Relaxed structures: Pd2CuSn4

Films of Pd2CuSn4 were cut with (0001) or (10-11) faces. Each has the bulk's composition, and bare surfaces. Indices refer to the conventional cell of the ordered crystal (R-3m). The in-plane lattice was held at the bulk's, and all atoms relaxed.

The (0001) surface of Pd2CuSn4 (R-3m), 9.0 Å film, relaxed in r2SCAN:
7
Lattice="4.3035 0 0 -2.1517 3.7269 0 0 0 20.1656" pbc="T T F"
Sn 0 0 6.512
Pd 2.152 1.242 7.48
Sn 0 2.485 8.818
Cu 2.152 1.242 10.083
Sn 0 0 11.348
Pd 2.152 1.242 12.685
Sn 0 2.485 13.654

The (0001) surface of Pd2CuSn4 (R-3m), 9.0 Å film, relaxed in PBEsol:
7
Lattice="4.2852 0 0 -2.1426 3.7111 0 0 0 20.1656" pbc="T T F"
Sn 0 0 6.55
Pd 2.143 1.237 7.504
Sn 0 2.474 8.837
Cu 2.143 1.237 10.083
Sn 0 0 11.328
Pd 2.143 1.237 12.662
Sn 0 2.474 13.616

The (10-11) surface of Pd2CuSn4 (R-3m), 11.0 Å film, relaxed in r2SCAN:
21
Lattice="4.3035 0 0 -2.1517 9.1572 0 0 0 23.1398" pbc="T T F"
Sn 0 1.546 6.881
Sn 2.152 5.804 6.968
Pd 2.152 3.042 7.64
Cu 2.152 0.491 8.171
Pd 0 7.021 8.203
Sn 0 4.293 8.587
Sn 2.152 8.455 9.17
Sn 2.152 2.157 10.249
Sn 0 6.396 10.792
Pd 0 3.614 11.287
Cu 0 1.019 11.57
Pd 2.152 7.582 11.853
Sn 2.152 4.8 12.348
Sn 0 9.039 12.891
Sn 0 2.74 13.97
Sn 2.152 6.902 14.553
Pd 2.152 4.175 14.937
Cu 2.152 1.547 14.969
Pd 0 8.153 15.5
Sn 0 5.392 16.171
Sn 0 0.493 16.259

The (10-11) surface of Pd2CuSn4 (R-3m), 11.0 Å film, relaxed in PBEsol:
21
Lattice="4.2852 0 0 -2.1426 9.0826 0 0 0 23.1398" pbc="T T F"
Sn 0 1.541 6.896
Sn 2.143 5.775 7.001
Pd 2.143 3.03 7.635
Cu 2.143 0.485 8.152
Pd 0 6.975 8.211
Sn 0 4.257 8.613
Sn 2.143 8.405 9.205
Sn 2.143 2.125 10.238
Sn 0 6.355 10.797
Pd 0 3.579 11.279
Cu 0 1.011 11.57
Pd 2.143 7.526 11.861
Sn 2.143 4.75 12.342
Sn 0 8.979 12.902
Sn 0 2.699 13.935
Sn 2.143 6.848 14.527
Pd 2.143 4.129 14.928
Cu 2.143 1.537 14.988
Pd 0 8.074 15.505
Sn 0 5.33 16.139
Sn 0 0.481 16.243
